Relaxed structures: WGe2

Films of WGe2 with (001) faces were cut to different thicknesses. Each has the bulk's composition, and bare surfaces. The in-plane lattice was held at the bulk's, and all atoms relaxed.

The (001) surface of WGe2 (Pnma), 4.3 Å film, relaxed in r2SCAN (VASP):
6
Lattice="6.3799 0 0 0 3.4663 0 0 0 15.9154" pbc="T T F"
Ge 3.153 0.867 6.089
Ge 5.83 2.6 7.113
W 2.042 2.6 7.519
W 4.338 0.867 8.396
Ge 0.55 0.867 8.802
Ge 3.227 2.6 9.826

The (001) surface of WGe2 (Pnma), 4.3 Å film, relaxed in PBEsol (GPAW):
6
Lattice="6.3607 0 0 0 3.4444 0 0 0 15.9154" pbc="T T F"
Ge 3.303 0.861 6.103
Ge 5.789 2.583 7.104
W 2.041 2.583 7.45
W 4.32 0.861 8.465
Ge 0.572 0.861 8.811
Ge 3.058 2.583 9.813

The (001) surface of WGe2 (Pnma), 8.5 Å film, relaxed in r2SCAN (VASP):
12
Lattice="6.3799 0 0 0 3.4663 0 0 0 20.1813" pbc="T T F"
W 1.673 2.6 6.658
Ge 3.469 0.867 6.996
Ge 5.579 2.6 7.374
Ge 0.841 0.867 8.347
Ge 2.77 2.6 9.143
W 4.808 0.867 9.326
W 1.618 0.867 10.856
Ge 5.96 2.6 11.038
Ge 4.031 0.867 11.834
Ge 2.389 2.6 12.808
Ge 0.279 0.867 13.186
W 4.863 2.6 13.523

The (001) surface of WGe2 (Pnma), 8.5 Å film, relaxed in PBEsol (GPAW):
12
Lattice="6.3607 0 0 0 3.4444 0 0 0 20.1813" pbc="T T F"
W 1.664 2.583 6.662
Ge 3.466 0.861 6.992
Ge 5.551 2.583 7.362
Ge 0.837 0.861 8.361
Ge 2.77 2.583 9.149
W 4.793 0.861 9.328
W 1.613 0.861 10.853
Ge 5.95 2.583 11.032
Ge 4.017 0.861 11.82
Ge 2.37 2.583 12.819
Ge 0.286 0.861 13.189
W 4.845 2.583 13.519

The (001) surface of WGe2 (Pnma), 12.8 Å film, relaxed in r2SCAN (VASP):
18
Lattice="6.3799 0 0 0 3.4663 0 0 0 24.4472" pbc="T T F"
W 1.669 2.6 6.649
Ge 3.474 0.867 6.98
Ge 5.563 2.6 7.369
Ge 0.826 0.867 8.32
Ge 2.766 2.6 9.111
W 4.796 0.867 9.349
W 1.586 0.867 10.799
Ge 5.959 2.6 11.074
Ge 4.041 0.867 11.845
Ge 2.339 2.6 12.602
Ge 0.421 0.867 13.373
W 4.794 2.6 13.649
W 1.584 2.6 15.098
Ge 3.614 0.867 15.336
Ge 5.554 2.6 16.128
Ge 0.817 0.867 17.078
Ge 2.906 2.6 17.467
W 4.711 0.867 17.798

The (001) surface of WGe2 (Pnma), 12.8 Å film, relaxed in PBEsol (GPAW):
18
Lattice="6.3607 0 0 0 3.4444 0 0 0 24.4472" pbc="T T F"
W 1.667 2.583 6.657
Ge 3.478 0.861 6.985
Ge 5.54 2.583 7.358
Ge 0.827 0.861 8.335
Ge 2.77 2.583 9.122
W 4.788 0.861 9.356
W 1.585 0.861 10.8
Ge 5.954 2.583 11.073
Ge 4.033 0.861 11.836
Ge 2.327 2.583 12.612
Ge 0.407 0.861 13.374
W 4.776 2.583 13.647
W 1.573 2.583 15.091
Ge 3.591 0.861 15.325
Ge 5.534 2.583 16.112
Ge 0.82 0.861 17.089
Ge 2.883 2.583 17.463
W 4.694 0.861 17.791

The (001) surface of WGe2 (Pnma), 17.1 Å film, relaxed in r2SCAN (VASP):
24
Lattice="6.3799 0 0 0 3.4663 0 0 0 28.7132" pbc="T T F"
W 1.672 2.6 6.649
Ge 3.476 0.867 6.983
Ge 5.564 2.6 7.371
Ge 0.828 0.867 8.316
Ge 2.77 2.6 9.107
W 4.797 0.867 9.353
W 1.591 0.867 10.794
Ge 5.963 2.6 11.069
Ge 4.053 0.867 11.854
Ge 2.349 2.6 12.577
Ge 0.419 0.867 13.34
W 4.796 2.6 13.673
W 1.606 2.6 15.041
Ge 3.609 0.867 15.373
Ge 5.539 2.6 16.136
Ge 0.863 0.867 16.859
Ge 2.773 2.6 17.645
W 4.781 0.867 17.919
W 1.607 0.867 19.36
Ge 5.96 2.6 19.606
Ge 4.018 0.867 20.397
Ge 2.374 2.6 21.342
Ge 0.286 0.867 21.731
W 4.862 2.6 22.064

The (001) surface of WGe2 (Pnma), 17.1 Å film, relaxed in PBEsol (GPAW):
24
Lattice="6.3607 0 0 0 3.4444 0 0 0 28.7132" pbc="T T F"
W 1.666 2.583 6.655
Ge 3.477 0.861 6.984
Ge 5.538 2.583 7.356
Ge 0.825 0.861 8.33
Ge 2.771 2.583 9.115
W 4.787 0.861 9.359
W 1.588 0.861 10.795
Ge 5.956 2.583 11.066
Ge 4.045 0.861 11.845
Ge 2.337 2.583 12.585
Ge 0.403 0.861 13.343
W 4.773 2.583 13.676
W 1.593 2.583 15.037
Ge 3.584 0.861 15.371
Ge 5.517 2.583 16.128
Ge 0.864 0.861 16.868
Ge 2.775 2.583 17.647
W 4.769 0.861 17.918
W 1.607 0.861 19.354
Ge 5.951 2.583 19.598
Ge 4.005 0.861 20.383
Ge 2.357 2.583 21.357
Ge 0.296 0.861 21.729
W 4.846 2.583 22.059
